Relaxed structures: Ga2PAs

The outermost plane of As on both faces of a (100) film of Ga2PAs was replaced by N or Sb. The film has 16 atoms in its cell. They relaxed, at the in-plane lattice that an earlier step gave it.

A (100) film of Ga2PAs, about 8 Å thick ({11-20} on the underlying hexagonal axes), relaxed in PBE (VASP):
16
Lattice="6.8679 0 0 0 6.5278 0 0 0 18.9472" pbc="T T F"
As 3.906 4.093 6.198
P 6.393 0.856 6.398
Ga 4.375 6.363 6.928
Ga 5.962 3.063 7.002
Ga 2.851 3.402 8.348
Ga 0.479 0.045 8.423
As 2.83 0.9 8.507
P 0.564 4.15 8.496
As 4.037 4.164 10.44
P 6.304 0.886 10.451
Ga 6.389 3.309 10.524
Ga 4.017 0.139 10.599
Ga 0.906 6.327 11.946
Ga 2.493 3.099 12.019
P 0.475 4.12 12.55
As 2.962 0.829 12.75

A (100) film of Ga2PAs, about 8 Å thick ({11-20} on the underlying hexagonal axes), with N for the outermost As, relaxed in PBE (VASP):
16
Lattice="6.8679 0 0 0 6.5278 0 0 0 19.5534" pbc="T T F"
P 6.216 0.871 6.766
Ga 5.762 3.094 7.447
N 4.23 4.204 7.369
Ga 4.377 6.082 7.385
Ga 2.954 3.462 8.642
As 2.808 0.889 8.708
P 0.616 4.174 8.71
Ga 0.423 0.098 8.761
P 6.252 0.91 10.843
Ga 6.445 3.361 10.793
As 4.06 4.153 10.845
Ga 3.914 0.198 10.911
Ga 1.106 6.358 12.106
N 2.638 0.94 12.184
Ga 2.491 2.818 12.168
P 0.652 4.135 12.787

A (100) film of Ga2PAs, about 8 Å thick ({11-20} on the underlying hexagonal axes), with Sb for the outermost As, relaxed in PBE (VASP):
16
Lattice="6.8679 0 0 0 6.5278 0 0 0 19.5534" pbc="T T F"
Sb 3.82 4.068 6.242
P 6.449 0.845 6.686
Ga 4.371 6.451 7.18
Ga 6.03 3.059 7.251
Ga 2.815 3.383 8.643
Ga 0.501 0.03 8.72
As 2.845 0.895 8.842
P 0.544 4.142 8.822
P 6.324 0.878 10.732
As 4.023 4.159 10.711
Ga 6.367 3.294 10.834
Ga 4.053 0.119 10.911
Ga 0.838 6.322 12.302
Ga 2.497 3.187 12.374
P 0.419 4.109 12.867
Sb 3.047 0.804 13.312
